WCoCuAl (Pmm2)

This crystal was derived from TiCoCuAl (Pmm2; itself made from TiAl by substitution) by replacing Ti by W.

The geometry is from r2SCAN (VASP, 500 eV cutoff) under symmetry constraints. Values from PBEsol (Quantum ESPRESSO), the machine-learned potential MACE-MPA-0 and optB86b-vdW (VASP) follow a separate relaxation.

Computing times, on virtual CPUs of a shared Intel Xeon server
Method | k-points | One run
r2SCAN (VASP) | 15×10×8 | not given
r2SCAN (GPAW) | 15×10×8 | 2.4 min on 8 CPUs
PBEsol (Quantum ESPRESSO) | 15×10×8 | not given
optB86b-vdW (VASP) | 15×10×8 | not given
SCAN (VASP) | 15×10×8 | not given
MACE-MPA-0 | n/a | under 1 s on 1 CPU
One run is the wall time to compute the 4-atom cell from scratch, at fixed geometry with those k-points, plus any analysis of its bands, orbitals and charges, which differs between methods.

The cell's proportions changed by 76% as it relaxed. To within 0.02 Å, the relaxed crystal has the higher symmetry P4mm. In a test of crystals so near a higher symmetry, about one in twenty had stopped over 1 meV per atom short of its minimum. The properties listed below are for a state with no moment on Co. The Fermi velocity is from interpolated bands, which at times puts it 10 to 20% too low. The density of states is a broadened average over interpolated bands, and can be 20% or more from the value at the Fermi level itself.

The crystal is orthorhombic (Pmm2). Its primitive cell in extended XYZ format, in Å:
4
Lattice="2.7991 0 0 0 2.7972 0 0 0 6.4658" pbc="T T T"
Al 0 0 2.97
W 1.4 1.399 4.909
Co 1.4 1.399 1.651
Cu 0 0 0.168

At 0 K, MACE-MPA-0 finds no imaginary vibration in a supercell of 64 atoms. In r2SCAN it is unstable against its elements.

Property | r2SCAN | PBEsol | MACE-MPA-0 | optB86b-vdW
Formation energy (eV/atom) | 0.083 | 0.042 | 0.014 | 0.034
Volume per atom (Å³) | 12.66 | 12.51 | 13.04 | 12.75
Bulk modulus (GPa) | n/a | n/a | 219 | n/a
Density of states at E_F (states/eV per atom) | 0.50 | 0.55 | n/a | 0.59
Mean Fermi velocity (10⁵ m/s) | 4.0 | 3.7 | n/a | 3.5

It has no band gap in r2SCAN, and the states at the Fermi level are mainly Co d and W d. The force field EAM disagrees on the bulk modulus, giving 157 GPa.